Relaxed structures: In6GaN7

A uniaxial stress strained In6GaN7 along [1-100]. Positive strain is tensile. Indices refer to the conventional cell of the ordered crystal (R3). On the cubic axes of the simpler crystal in which Ga and In aren't told apart, [1-100] is of the type <541>. The atoms and the rest of the lattice relaxed, so that the only stress is the imposed one.

In6GaN7 (R3), -2.4% uniaxial strain along [1-100], relaxed in r2SCAN (VASP):
14
Lattice="2.5854 2.8769 -4.6828 -5.2124 2.8904 -0.0148 2.5752 2.8106 4.6362" pbc="T T T"
In -2.241 6.124 -2.714
In -0.421 3.333 -2.021
N -0.345 5.498 -1.886
N 1.449 2.523 -1.363
In 3.289 6.079 -0.7
N -1.87 2.542 -0.648
N -0.048 8.108 -0.05
Ga -0.038 6.136 -0.045
In 1.842 3.299 0.604
N 1.686 5.464 0.607
N -1.421 5.477 1.188
In -1.493 3.313 1.323
N 0.388 2.509 1.97
In -1.179 6.074 3.26

In6GaN7 (R3), -2.4% uniaxial strain along [1-100], relaxed in PBEsol (VASP):
14
Lattice="2.5781 2.8689 -4.6696 -5.1975 2.8823 -0.0147 2.568 2.8033 4.6235" pbc="T T T"
In -2.234 6.107 -2.707
In -0.42 3.324 -2.016
N -0.344 5.482 -1.88
N 1.446 2.517 -1.359
In 3.281 6.063 -0.698
N -1.865 2.535 -0.646
Ga -0.038 6.118 -0.045
N -0.047 8.084 -0.05
In 1.837 3.29 0.603
N 1.681 5.45 0.605
N -1.417 5.462 1.184
In -1.49 3.304 1.32
N 0.387 2.502 1.966
In -1.176 6.057 3.251

In6GaN7 (R3), -1.2% uniaxial strain along [1-100], relaxed in r2SCAN (VASP):
14
Lattice="2.623 2.8637 -4.6458 -5.2669 2.868 -0.0093 2.6206 2.8292 4.6231" pbc="T T T"
In -2.247 6.093 -2.677
In -0.414 3.314 -1.996
N -0.336 5.48 -1.862
N 1.473 2.523 -1.349
In 3.352 6.072 -0.668
N -1.887 2.531 -0.639
Ga -0.017 6.123 -0.024
N -0.022 8.096 -0.026
In 1.878 3.297 0.618
N 1.722 5.464 0.62
N -1.422 5.47 1.194
In -1.496 3.303 1.33
N 0.399 2.514 1.967
In -1.165 6.067 3.264

In6GaN7 (R3), -1.2% uniaxial strain along [1-100], relaxed in PBEsol (VASP):
14
Lattice="2.6156 2.8557 -4.6326 -5.2518 2.8598 -0.0093 2.6134 2.8217 4.6104" pbc="T T T"
In -2.24 6.076 -2.67
In -0.413 3.305 -1.991
N -0.335 5.465 -1.856
N 1.47 2.516 -1.345
In 3.344 6.055 -0.665
N -1.881 2.524 -0.637
Ga -0.017 6.105 -0.023
N -0.021 8.072 -0.026
In 1.873 3.288 0.617
N 1.717 5.449 0.618
N -1.417 5.455 1.191
In -1.493 3.294 1.326
N 0.398 2.508 1.962
In -1.162 6.051 3.256

In6GaN7 (R3), +1.2% uniaxial strain along [1-100], relaxed in r2SCAN (VASP):
14
Lattice="2.701 2.8294 -4.5743 -5.3804 2.8296 0.0128 2.6988 2.8667 4.5961" pbc="T T T"
In -2.267 6.031 -2.594
In -0.403 3.274 -1.943
N -0.323 5.444 -1.809
N 1.52 2.517 -1.322
N -1.923 2.51 -0.616
In 3.469 6.051 -0.603
Ga 0.014 6.097 0.025
N 0.018 8.071 0.029
In 1.941 3.291 0.645
N 1.786 5.461 0.648
N -1.433 5.457 1.215
In -1.511 3.287 1.349
N 0.415 2.527 1.962
In -1.151 6.058 3.282

In6GaN7 (R3), +1.2% uniaxial strain along [1-100], relaxed in PBEsol (VASP):
14
Lattice="2.6933 2.821 -4.5608 -5.365 2.8212 0.0127 2.6913 2.8585 4.5828" pbc="T T T"
In -2.26 6.013 -2.587
In -0.402 3.265 -1.938
N -0.322 5.429 -1.803
N 1.515 2.51 -1.318
N -1.918 2.503 -0.615
In 3.46 6.033 -0.6
Ga 0.014 6.077 0.025
N 0.018 8.046 0.029
In 1.937 3.282 0.644
N 1.78 5.445 0.646
N -1.429 5.441 1.211
In -1.507 3.277 1.346
N 0.414 2.52 1.956
In -1.149 6.04 3.274

In6GaN7 (R3), +2.4% uniaxial strain along [1-100], relaxed in r2SCAN (VASP):
14
Lattice="2.7415 2.8084 -4.5387 -5.4388 2.8131 0.029 2.7332 2.8865 4.582" pbc="T T T"
In -2.279 5.999 -2.548
In -0.398 3.254 -1.915
N -0.318 5.425 -1.779
N 1.542 2.512 -1.308
N -1.942 2.5 -0.602
In 3.524 6.039 -0.57
Ga 0.026 6.083 0.052
N 0.033 8.058 0.061
In 1.97 3.288 0.659
N 1.815 5.458 0.663
N -1.443 5.451 1.229
In -1.521 3.28 1.362
N 0.42 2.533 1.96
In -1.151 6.055 3.295

In6GaN7 (R3), +2.4% uniaxial strain along [1-100], relaxed in PBEsol (VASP):
14
Lattice="2.7337 2.8 -4.525 -5.4231 2.8042 0.0288 2.7258 2.8782 4.5686" pbc="T T T"
In -2.272 5.981 -2.541
In -0.397 3.244 -1.91
N -0.317 5.41 -1.773
N 1.538 2.505 -1.304
N -1.936 2.493 -0.601
In 3.515 6.021 -0.567
Ga 0.026 6.063 0.053
N 0.033 8.032 0.061
In 1.966 3.278 0.658
N 1.81 5.442 0.661
N -1.438 5.435 1.226
In -1.517 3.27 1.358
N 0.419 2.526 1.954
In -1.148 6.037 3.287

In6GaN7 (R3), +2.4% uniaxial strain along [1-100], other dimensions held, relaxed in r2SCAN (VASP):
14
Lattice="2.7254 2.8479 -4.6098 -5.4507 2.8479 0 2.7254 2.8479 4.6098" pbc="T T T"
In -2.306 6.056 -2.628
In -0.413 3.285 -1.963
N -0.343 5.466 -1.846
N 1.53 2.528 -1.342
N -1.955 2.526 -0.635
In 3.497 6.056 -0.627
Ga 0.001 6.109 0.001
N -0.003 8.092 -0.007
In 1.959 3.287 0.641
N 1.793 5.468 0.625
N -1.464 5.468 1.197
In -1.532 3.287 1.346
N 0.411 2.526 1.959
In -1.174 6.058 3.279

In6GaN7 (R3), +2.4% uniaxial strain along [1-100], other dimensions held, relaxed in PBEsol (VASP):
14
Lattice="2.7176 2.8396 -4.5967 -5.4352 2.8396 0 2.7176 2.8396 4.5967" pbc="T T T"
In -2.3 6.039 -2.621
In -0.411 3.276 -1.958
N -0.342 5.45 -1.84
N 1.526 2.521 -1.338
N -1.949 2.519 -0.634
In 3.488 6.039 -0.625
Ga 0.001 6.089 0.001
N -0.003 8.068 -0.007
In 1.954 3.278 0.64
N 1.787 5.453 0.623
N -1.46 5.453 1.193
In -1.529 3.277 1.342
N 0.41 2.519 1.953
In -1.172 6.041 3.27
